Relaxed structures: Cr3Ge

In Cr3Ge, one Ge atom in 8 was replaced by Co, Ni or Cu. All runs used one cell of 32 atoms, in which the atoms and the lattice relaxed.

Co substituting for Ge in Cr3Ge (Pm-3n), 1 in 8, relaxed in r2SCAN (our DFT code):
{"group": "Im-3", "cell": {"a": 9.07}, "sites": [["Co", "2a", 0, 0, 0], ["Cr", "24g", 0, 0.1242, 0.246], ["Cr", "24g", 0, 0.3747, 0.2493], ["Ge", "6b", 0, 0, 0.5], ["Ge", "8c", 0.25, 0.25, 0.25]]}

Co substituting for Ge in Cr3Ge (Pm-3n), 1 in 8, relaxed in PBEsol (our DFT code):
{"group": "Im-3", "cell": {"a": 9.034}, "sites": [["Co", "2a", 0, 0, 0], ["Cr", "24g", 0, 0.1243, 0.2458], ["Cr", "24g", 0, 0.3748, 0.2492], ["Ge", "6b", 0, 0, 0.5], ["Ge", "8c", 0.25, 0.25, 0.25]]}

Ni substituting for Ge in Cr3Ge (Pm-3n), 1 in 8, relaxed in r2SCAN (our DFT code):
{"group": "Im-3", "cell": {"a": 9.071}, "sites": [["Cr", "24g", 0, 0.1244, 0.2463], ["Cr", "24g", 0, 0.3748, 0.2496], ["Ge", "6b", 0, 0, 0.5], ["Ge", "8c", 0.25, 0.25, 0.25], ["Ni", "2a", 0, 0, 0]]}

Ni substituting for Ge in Cr3Ge (Pm-3n), 1 in 8, relaxed in PBEsol (our DFT code):
{"group": "Im-3", "cell": {"a": 9.036}, "sites": [["Cr", "24g", 0, 0.1244, 0.2464], ["Cr", "24g", 0, 0.3748, 0.2495], ["Ge", "6b", 0, 0, 0.5], ["Ge", "8c", 0.25, 0.25, 0.25], ["Ni", "2a", 0, 0, 0]]}

Cu substituting for Ge in Cr3Ge (Pm-3n), 1 in 8, relaxed in r2SCAN (our DFT code):
{"group": "Im-3", "cell": {"a": 9.078}, "sites": [["Cr", "24g", 0, 0.1246, 0.2476], ["Cr", "24g", 0, 0.3747, 0.2498], ["Cu", "2a", 0, 0, 0], ["Ge", "6b", 0, 0, 0.5], ["Ge", "8c", 0.25, 0.25, 0.25]]}

Cu substituting for Ge in Cr3Ge (Pm-3n), 1 in 8, relaxed in PBEsol (our DFT code):
{"group": "Im-3", "cell": {"a": 9.042}, "sites": [["Cr", "24g", 0, 0.1246, 0.2477], ["Cr", "24g", 0, 0.3747, 0.2498], ["Cu", "2a", 0, 0, 0], ["Ge", "6b", 0, 0, 0.5], ["Ge", "8c", 0.25, 0.25, 0.25]]}

Cu substituting for Ge in Cr3Ge (Pm-3n), 1 in 8, relaxed in AM05 (VASP):
{"group": "Im-3", "cell": {"a": 9.024}, "sites": [["Cr", "24g", 0, 0.1242, 0.2475], ["Cr", "24g", 0, 0.3748, 0.2498], ["Cu", "2a", 0, 0, 0], ["Ge", "6b", 0, 0, 0.5], ["Ge", "8c", 0.25, 0.25, 0.25]]}
